Relaxed structures: Ca4Bi2O

In Ca4Bi2O, one O atom in 5 was replaced by S, Cl or Se. All runs used one cell of 35 atoms, in which the atoms and the lattice relaxed.

Ca4Bi2O (I4/mmm), relaxed in r2SCAN+rVV10:
{"group": "I4/mmm", "cell": {"a": 4.714, "c": 16.434}, "sites": [["Bi", "4e", 0, 0, 0.3594], ["Ca", "4c", 0, 0.5, 0], ["Ca", "4e", 0, 0, 0.1633], ["O", "2a", 0, 0, 0]]}

S substituting for O in Ca4Bi2O (I4/mmm), 1 in 5, relaxed in r2SCAN:
{"group": "I4/m", "cell": {"a": 10.751, "c": 16.618}, "sites": [["Bi", "4e", 0, 0, 0.3611], ["Bi", "16i", 0.1013, 0.3022, 0.1396], ["Ca", "4c", 0, 0.5, 0], ["Ca", "4e", 0, 0, 0.1689], ["Ca", "8h", 0.0977, 0.8013, 0.5], ["Ca", "8h", 0.11, 0.7824, 0], ["Ca", "16i", 0.0971, 0.2993, 0.3342], ["O", "8h", 0.0941, 0.2972, 0.5], ["S", "2a", 0, 0, 0]]}

S substituting for O in Ca4Bi2O (I4/mmm), 1 in 5, relaxed in PBEsol:
{"group": "I4/m", "cell": {"a": 10.654, "c": 16.462}, "sites": [["Bi", "4e", 0, 0, 0.3608], ["Bi", "16i", 0.1011, 0.3017, 0.1399], ["Ca", "4c", 0, 0.5, 0], ["Ca", "4e", 0, 0, 0.1686], ["Ca", "8h", 0.098, 0.8014, 0.5], ["Ca", "8h", 0.1097, 0.7825, 0], ["Ca", "16i", 0.0972, 0.2993, 0.3347], ["O", "8h", 0.0938, 0.2973, 0.5], ["S", "2a", 0, 0, 0]]}

S substituting for O in Ca4Bi2O (I4/mmm), 1 in 5, relaxed in r2SCAN+rVV10:
{"group": "I4/m", "cell": {"a": 10.704, "c": 16.534}, "sites": [["Bi", "4e", 0, 0, 0.3611], ["Bi", "16i", 0.1012, 0.302, 0.1397], ["Ca", "4c", 0, 0.5, 0], ["Ca", "4e", 0, 0, 0.1691], ["Ca", "8h", 0.0981, 0.8014, 0.5], ["Ca", "8h", 0.1098, 0.7824, 0], ["Ca", "16i", 0.0972, 0.2993, 0.3343], ["O", "8h", 0.0939, 0.2972, 0.5], ["S", "2a", 0, 0, 0]]}

S substituting for O in Ca4Bi2O (I4/mmm), 1 in 5, relaxed in HSE06:
{"group": "I4/m", "cell": {"a": 10.755, "c": 16.66}, "sites": [["Bi", "4e", 0, 0, 0.3608], ["Bi", "16i", 0.1012, 0.3021, 0.1396], ["Ca", "4c", 0, 0.5, 0], ["Ca", "4e", 0, 0, 0.1687], ["Ca", "8h", 0.0972, 0.8011, 0.5], ["Ca", "8h", 0.1102, 0.7823, 0], ["Ca", "16i", 0.0972, 0.2993, 0.3339], ["O", "8h", 0.0943, 0.2972, 0.5], ["S", "2a", 0, 0, 0]]}

Cl substituting for O in Ca4Bi2O (I4/mmm), 1 in 5, relaxed in r2SCAN:
{"group": "I4/m", "cell": {"a": 10.726, "c": 16.694}, "sites": [["Bi", "4e", 0, 0, 0.3626], ["Bi", "16i", 0.0997, 0.2987, 0.1388], ["Ca", "4c", 0, 0.5, 0], ["Ca", "4e", 0, 0, 0.1761], ["Ca", "8h", 0.0974, 0.8012, 0.5], ["Ca", "8h", 0.1119, 0.779, 0], ["Ca", "16i", 0.0965, 0.2994, 0.3331], ["Cl", "2a", 0, 0, 0], ["O", "8h", 0.094, 0.2975, 0.5]]}

Cl substituting for O in Ca4Bi2O (I4/mmm), 1 in 5, relaxed in PBEsol:
{"group": "I4/m", "cell": {"a": 10.63, "c": 16.537}, "sites": [["Bi", "4e", 0, 0, 0.3624], ["Bi", "16i", 0.0996, 0.2984, 0.1391], ["Ca", "4c", 0, 0.5, 0], ["Ca", "4e", 0, 0, 0.1756], ["Ca", "8h", 0.0977, 0.8013, 0.5], ["Ca", "8h", 0.1115, 0.7794, 0], ["Ca", "16i", 0.0965, 0.2994, 0.3335], ["Cl", "2a", 0, 0, 0], ["O", "8h", 0.0938, 0.2975, 0.5]]}

Cl substituting for O in Ca4Bi2O (I4/mmm), 1 in 5, relaxed in r2SCAN+rVV10:
{"group": "I4/m", "cell": {"a": 10.68, "c": 16.608}, "sites": [["Bi", "4e", 0, 0, 0.3626], ["Bi", "16i", 0.0997, 0.2986, 0.1389], ["Ca", "4c", 0, 0.5, 0], ["Ca", "4e", 0, 0, 0.176], ["Ca", "8h", 0.0978, 0.8014, 0.5], ["Ca", "8h", 0.1116, 0.7792, 0], ["Ca", "16i", 0.0965, 0.2994, 0.3332], ["Cl", "2a", 0, 0, 0], ["O", "8h", 0.0938, 0.2975, 0.5]]}

Cl substituting for O in Ca4Bi2O (I4/mmm), 1 in 5, relaxed in HSE06:
{"group": "I4/m", "cell": {"a": 10.779, "c": 16.695}, "sites": [["Bi", "4e", 0, 0, 0.3629], ["Bi", "16i", 0.0996, 0.2985, 0.1386], ["Ca", "4c", 0, 0.5, 0], ["Ca", "4e", 0, 0, 0.1761], ["Ca", "8h", 0.0968, 0.8009, 0.5], ["Ca", "8h", 0.1121, 0.7788, 0], ["Ca", "16i", 0.0962, 0.2993, 0.3335], ["Cl", "2a", 0, 0, 0], ["O", "8h", 0.0941, 0.2975, 0.5]]}

Se substituting for O in Ca4Bi2O (I4/mmm), 1 in 5, relaxed in r2SCAN:
{"group": "I4/m", "cell": {"a": 10.798, "c": 16.66}, "sites": [["Bi", "4e", 0, 0, 0.3619], ["Bi", "16i", 0.1017, 0.3028, 0.1395], ["Ca", "4c", 0, 0.5, 0], ["Ca", "4e", 0, 0, 0.1718], ["Ca", "8h", 0.0972, 0.8015, 0.5], ["Ca", "8h", 0.1124, 0.7784, 0], ["Ca", "16i", 0.0964, 0.2993, 0.3336], ["O", "8h", 0.0925, 0.2966, 0.5], ["Se", "2a", 0, 0, 0]]}

Se substituting for O in Ca4Bi2O (I4/mmm), 1 in 5, relaxed in PBEsol:
{"group": "I4/m", "cell": {"a": 10.701, "c": 16.504}, "sites": [["Bi", "4e", 0, 0, 0.3618], ["Bi", "16i", 0.1015, 0.3022, 0.1397], ["Ca", "4c", 0, 0.5, 0], ["Ca", "4e", 0, 0, 0.1717], ["Ca", "8h", 0.0977, 0.8016, 0.5], ["Ca", "8h", 0.1121, 0.7783, 0], ["Ca", "16i", 0.0964, 0.2993, 0.3341], ["O", "8h", 0.092, 0.2966, 0.5], ["Se", "2a", 0, 0, 0]]}

Se substituting for O in Ca4Bi2O (I4/mmm), 1 in 5, relaxed in r2SCAN+rVV10:
{"group": "I4/m", "cell": {"a": 10.75, "c": 16.575}, "sites": [["Bi", "4e", 0, 0, 0.362], ["Bi", "16i", 0.1017, 0.3026, 0.1396], ["Ca", "4c", 0, 0.5, 0], ["Ca", "4e", 0, 0, 0.172], ["Ca", "8h", 0.0977, 0.8017, 0.5], ["Ca", "8h", 0.1121, 0.7784, 0], ["Ca", "16i", 0.0965, 0.2993, 0.3337], ["O", "8h", 0.0922, 0.2966, 0.5], ["Se", "2a", 0, 0, 0]]}

Se substituting for O in Ca4Bi2O (I4/mmm), 1 in 5, relaxed in HSE06:
{"group": "I4/m", "cell": {"a": 10.803, "c": 16.704}, "sites": [["Bi", "4e", 0, 0, 0.3617], ["Bi", "16i", 0.1017, 0.3027, 0.1394], ["Ca", "4c", 0, 0.5, 0], ["Ca", "4e", 0, 0, 0.1717], ["Ca", "8h", 0.0967, 0.8013, 0.5], ["Ca", "8h", 0.1127, 0.7782, 0], ["Ca", "16i", 0.0964, 0.2993, 0.3332], ["O", "8h", 0.0926, 0.2966, 0.5], ["Se", "2a", 0, 0, 0]]}
